Hexagonal YRu3GaBi from first principles

The starting structure is that of LaRu3Si2 (P6/mmm), with Si replaced by equal parts of Ga and Bi and La replaced by Y in one ordered arrangement.

How was it computed?
VASP relaxed the cell in PBEsol, with PBE PAW potentials (Ga_d, Y_sv, Ru_pv, Bi_d), a 450 eV cutoff, Gaussian smearing of 0.1 eV. That geometry also served for r2SCAN (VASP) and PBE (GPAW). A copy was also relaxed with the machine-learned potential SevenNet-l3i5.

Computing times, on virtual CPUs of a shared server
Method | k-points | One run
PBEsol (VASP) | 8×8×10 | not given
PBE (GPAW) | 8×8×10 | 3.2 min on 4 CPUs
r2SCAN (VASP) | 8×8×10 | not given
SevenNet-l3i5 | n/a | under 1 s on 1 CPU
One run is the wall time to compute the 6-atom cell from scratch, at fixed geometry with those k-points, plus any analysis of its bands, orbitals and charges, which differs between methods.

A machine-learned potential finds that this structure, once disturbed, distorts and gains at least 25 meV per atom. The density of states is a broadened average over interpolated bands, and can be 20% or more from the value at the Fermi level itself. The spins were started parallel, and another order may lie lower.

Where are the atoms?
The crystal is hexagonal (P-6m2). Its primitive cell in extended XYZ format, in Å:
6
Lattice="5.6185 0 0 -2.8092 4.8657 0 0 0 4.0575" pbc="T T T"
Ga 0 3.244 0
Y 2.809 1.622 0
Ru 1.32 4.006 2.029
Ru -1.32 4.006 2.029
Ru 0 1.719 2.029
Bi 0 0 0

What is known of its stability?
At 0 K, SevenNet-l3i5 finds it unstable, with imaginary vibration at the zone centre (down to 48i cm⁻¹).

What does the calculation predict?
Formation energy (eV/atom): PBEsol gives −0.018, SevenNet-l3i5 gives −0.082
Spin moment per atom (μB): PBEsol gives 0.11, r2SCAN gives 0.27, PBE gives 0.00
Volume per atom (Å³): PBEsol gives 18.49, SevenNet-l3i5 gives 19.22
Bulk modulus (GPa): SevenNet-l3i5 gives 138
Density of states at E_F (states/eV per atom): PBEsol gives 1.09, r2SCAN gives 0.77, PBE gives 1.15

It has no band gap in PBEsol, and the states at the Fermi level are mainly Ru d. With 11×11×13 k-points in place of 8×8×10, PBEsol gives a spin moment per atom of 0.06 μB.